Relaxed structures: Sc6InAlN8

One point defect at a time was put into Sc6InAlN8: Sc vacancy (site 2 of 3); Sc vacancy (site 3 of 3). The perfect cell has 32 atoms. Its lattice was held, and the atoms relaxed.

Sc6InAlN8 (P-42m), relaxed in r2SCAN (VASP):
{"group": "P-42m", "cell": {"a": 4.845, "c": 9.615}, "sites": [["Al", "1a", 0, 0, 0], ["In", "1c", 0, 0, 0.5], ["N", "4n", 0.2346, 0.2346, 0.8871], ["N", "4n", 0.2581, 0.2581, 0.3667], ["Sc", "1b", 0.5, 0.5, 0.5], ["Sc", "1d", 0.5, 0.5, 0], ["Sc", "4m", 0, 0.5, 0.2404]]}

Sc6InAlN8 (P-42m), relaxed in mBEEF (VASP):
{"group": "P-42m", "cell": {"a": 4.864, "c": 9.585}, "sites": [["Al", "1a", 0, 0, 0], ["In", "1c", 0, 0, 0.5], ["N", "4n", 0.2339, 0.2339, 0.8875], ["N", "4n", 0.2577, 0.2577, 0.367], ["Sc", "1b", 0.5, 0.5, 0.5], ["Sc", "1d", 0.5, 0.5, 0], ["Sc", "4m", 0, 0.5, 0.2404]]}

A neutral Sc vacancy (site 2 of 3) in Sc6InAlN8 (P-42m), 32-atom cell, spin-polarized, relaxed in r2SCAN (VASP) (doubtful: the cell, or its vacuum, may be too small for this result):
{"group": "I-4m2", "cell": {"a": 6.852, "c": 19.23}, "sites": [["Al", "4e", 0, 0, 0.2593], ["In", "2a", 0, 0, 0], ["In", "2b", 0, 0, 0.5], ["N", "8i", 0, 0.1778, 0.1866], ["N", "8i", 0, 0.2394, 0.6903], ["N", "8i", 0, 0.2569, 0.432], ["N", "8i", 0, 0.2625, 0.9366], ["Sc", "2d", 0, 0.5, 0.75], ["Sc", "4f", 0, 0.5, 0.0027], ["Sc", "16j", 0.2445, 0.2499, 0.8718]]}

A neutral Sc vacancy (site 2 of 3) in Sc6InAlN8 (P-42m), 32-atom cell, spin-polarized, relaxed in PBEsol (Quantum ESPRESSO) (doubtful):
{"group": "I-4m2", "cell": {"a": 6.803, "c": 19.099}, "sites": [["Al", "4f", 0, 0.5, 0.0105], ["In", "2c", 0, 0.5, 0.25], ["In", "2d", 0, 0.5, 0.75], ["N", "8i", 0, 0.237, 0.6869], ["N", "8i", 0, 0.243, 0.1819], ["N", "8i", 0, 0.2579, 0.4394], ["N", "8i", 0, 0.3252, 0.936], ["Sc", "2b", 0, 0, 0.5], ["Sc", "4e", 0, 0, 0.2469], ["Sc", "16j", 0.2437, 0.2503, 0.6222]]}

A neutral Sc vacancy (site 2 of 3) in Sc6InAlN8 (P-42m), 32-atom cell, spin-polarized, relaxed in mBEEF (VASP) (doubtful: the cell, or its vacuum, may be too small for this result):
{"group": "I-4m2", "cell": {"a": 6.878, "c": 19.171}, "sites": [["Al", "4e", 0, 0, 0.2591], ["In", "2a", 0, 0, 0], ["In", "2b", 0, 0, 0.5], ["N", "8i", 0, 0.1791, 0.1872], ["N", "8i", 0, 0.2382, 0.6906], ["N", "8i", 0, 0.2564, 0.432], ["N", "8i", 0, 0.2623, 0.9366], ["Sc", "2d", 0, 0.5, 0.75], ["Sc", "4f", 0, 0.5, 0.003], ["Sc", "16j", 0.245, 0.2497, 0.8715]]}

A neutral Sc vacancy (site 3 of 3) in Sc6InAlN8 (P-42m), 32-atom cell, relaxed in r2SCAN (VASP):
{"group": "I-4m2", "cell": {"a": 6.852, "c": 19.23}, "sites": [["Al", "2a", 0, 0, 0], ["Al", "2b", 0, 0, 0.5], ["In", "4e", 0, 0, 0.2402], ["N", "8i", 0, 0.2098, 0.6781], ["N", "8i", 0, 0.2329, 0.9423], ["N", "8i", 0, 0.2394, 0.4472], ["N", "8i", 0, 0.2647, 0.1808], ["Sc", "2c", 0, 0.5, 0.25], ["Sc", "4f", 0, 0.5, 0.503], ["Sc", "16j", 0.2441, 0.2514, 0.3814]]}

A neutral Sc vacancy (site 3 of 3) in Sc6InAlN8 (P-42m), 32-atom cell, relaxed in PBEsol (Quantum ESPRESSO):
{"group": "I-4m2", "cell": {"a": 6.803, "c": 19.099}, "sites": [["Al", "2a", 0, 0, 0], ["Al", "2b", 0, 0, 0.5], ["In", "4e", 0, 0, 0.2401], ["N", "8i", 0, 0.209, 0.6778], ["N", "8i", 0, 0.2343, 0.9417], ["N", "8i", 0, 0.2414, 0.4469], ["N", "8i", 0, 0.2654, 0.1807], ["Sc", "2c", 0, 0.5, 0.25], ["Sc", "4f", 0, 0.5, 0.5033], ["Sc", "16j", 0.2438, 0.2513, 0.3812]]}

A neutral Sc vacancy (site 3 of 3) in Sc6InAlN8 (P-42m), 32-atom cell, relaxed in mBEEF (VASP):
{"group": "I-4m2", "cell": {"a": 6.878, "c": 19.171}, "sites": [["Al", "2a", 0, 0, 0], ["Al", "2b", 0, 0, 0.5], ["In", "4e", 0, 0, 0.2392], ["N", "8i", 0, 0.2075, 0.6785], ["N", "8i", 0, 0.2324, 0.9423], ["N", "8i", 0, 0.2387, 0.4476], ["N", "8i", 0, 0.2648, 0.1807], ["Sc", "2c", 0, 0.5, 0.25], ["Sc", "4f", 0, 0.5, 0.5031], ["Sc", "16j", 0.2436, 0.2512, 0.3815]]}
